Monoclinic BaHfS3 from first principles

The starting structure is a calculated one from the Alexandria database (agm002237985).

Our DFT code relaxed the cell in r2SCAN, with our DFT code's soft PAW datasets, plane waves to 500 eV, Gaussian smearing of 0.02 eV. A copy was also relaxed with the hybrid HSE06 (our DFT code) and PBEsol (our DFT code).

Computing times, on virtual CPUs of a shared AMD EPYC server
Method | k-points | One run
r2SCAN (our DFT code) | 5×5×5 | 2.2 min on 1 CPU
PBEsol (our DFT code) | 5×5×5 | 58 s on 1 CPU
M11-L (VASP) | 5×5×5 | not given
r2SCAN+SOC (our DFT code) | 5×5×5 | 86 s on 2 CPUs
HSEsol (VASP) | 3×3×3 | not given
HSE06 (our DFT code) | 3×3×3 | 67 s on 1 CPU
One run is the wall time to compute the 10-atom cell from scratch, at fixed geometry with those k-points, plus any analysis of its bands, orbitals and charges, which differs between methods. Semilocal runs correct the energies, forces and stresses of HSE06 (our DFT code) for a coarse k-mesh, and a single run's time leaves them out.

The formation energy's elemental references include the S8 molecule. The HSE06 k-mesh is coarse, which can put its gap about 0.1 eV off.

The crystal is monoclinic (C2/m). Its primitive cell in JSON:
{"lattice_angstrom": [[6.0214, -3.4584, 0.0004], [6.0214, 3.4584, 0.0004], [-1.1661, 0.0, 6.1946]], "species": ["S", "S", "S", "S", "S", "S", "Ba", "Ba", "Hf", "Hf"], "fractional": [[0.1685, 0.1685, 0.8114], [0.8315, 0.8315, 0.1886], [0.8357, 0.334, 0.2819], [0.1643, 0.666, 0.7181], [0.666, 0.1643, 0.7181], [0.334, 0.8357, 0.2819], [0.3342, 0.3342, 0.2677], [0.6658, 0.6658, 0.7323], [0.0, 0.0, 0.0], [0.0, 0.0, 0.5]]}

At 0 K, r2SCAN finds a vibration that is very soft or unstable, though PBEsol finds no imaginary vibration at the zone centre.

Band gap (eV): r2SCAN gives 0.76, HSE06 gives 1.27, PBEsol gives 0.13
Formation energy (eV/atom): r2SCAN gives −2.119, HSE06 gives −2.013, PBEsol gives −1.870
Volume per atom (Å³): r2SCAN gives 25.80, HSE06 gives 25.87, PBEsol gives 24.46
Bulk modulus (GPa): PBEsol gives 45

In r2SCAN the gap is nearly direct; the valence edge is mainly S p; the conduction edge is mainly Hf d.

A sample of this composition has been made, with a cell that fits Pnma (Romagnoli et al., 2025).